Crystal record: Hf2ZrTaS8 (C2/m)

The starting structure is that of HfS2 (P-3m1), with 1/4 of the Hf replaced by Ta and 1/4 of the Hf replaced by Zr in one ordered arrangement.

How was it computed?
Structure relaxed by r2SCAN+D3(BJ) in our DFT code. Relaxed separately: rVV10 (our DFT code).

Computing times, on virtual CPUs of a shared AMD EPYC server
Method | k-points | One run
r2SCAN+D3(BJ) (our DFT code) | 6×6×6 | 2.7 min on 1 CPU
r2SCAN+D3(BJ) (VASP) | 6×6×6 | not given
rVV10 (our DFT code) | 6×6×6 | 73 s on 1 CPU
OFR2 (VASP) | 6×6×6 | not given
r2SCAN+D3(BJ)-ATM (our DFT code) | 6×6×6 | 54 s on 2 CPUs
HISS+SOC (our DFT code) | 6×6×6 | 6.3 min on 16 CPUs
HSE06+D3(BJ) (our DFT code) | 6×6×6 | 81 s on 8 CPUs
One run is the wall time to compute the 12-atom cell from scratch, at fixed geometry with those k-points, plus any analysis of its bands, orbitals and charges, which differs between methods.

The formation energy's elemental references include the S8 molecule. The density of states is a broadened average over interpolated bands, and can be 20% or more from the value at the Fermi level itself.

Where are the atoms?
data_Hf2ZrTaS8
_symmetry_space_group_name_H-M 'C2/m'
_symmetry_Int_Tables_number 12
_cell_length_a 11.748
_cell_length_b 7.13
_cell_length_c 8.52
_cell_angle_alpha 90
_cell_angle_beta 133.54
_cell_angle_gamma 90
loop_
_atom_site_label
_atom_site_fract_x
_atom_site_fract_y
_atom_site_fract_z
S1 0.2137 0 0.6755
S2 0.4576 0.2411 0.1641
S3 0.2936 0 0.3361
Zr1 0 0 0
Hf1 0.25 0.25 0.5
Ta1 0 0.5 0

What does the calculation predict?
Formation energy (eV/atom): r2SCAN+D3(BJ) gives −1.702, rVV10 gives −1.535
Volume per atom (Å³): r2SCAN+D3(BJ) gives 21.56, rVV10 gives 22.00
Bulk modulus (GPa): rVV10 gives 42
Density of states within 0.4 eV of E_F (states/eV per atom): r2SCAN+D3(BJ) gives 0.31, rVV10 gives 0.33
Shear modulus (GPa): rVV10 gives 27
Highest phonon at Γ (cm⁻¹): rVV10 gives 334

It has no band gap in r2SCAN+D3(BJ). It has none in HISS+SOC or HSE06+D3(BJ) either.

What is known of its stability?
At 0 K, rVV10 finds no imaginary vibration at the zone centre.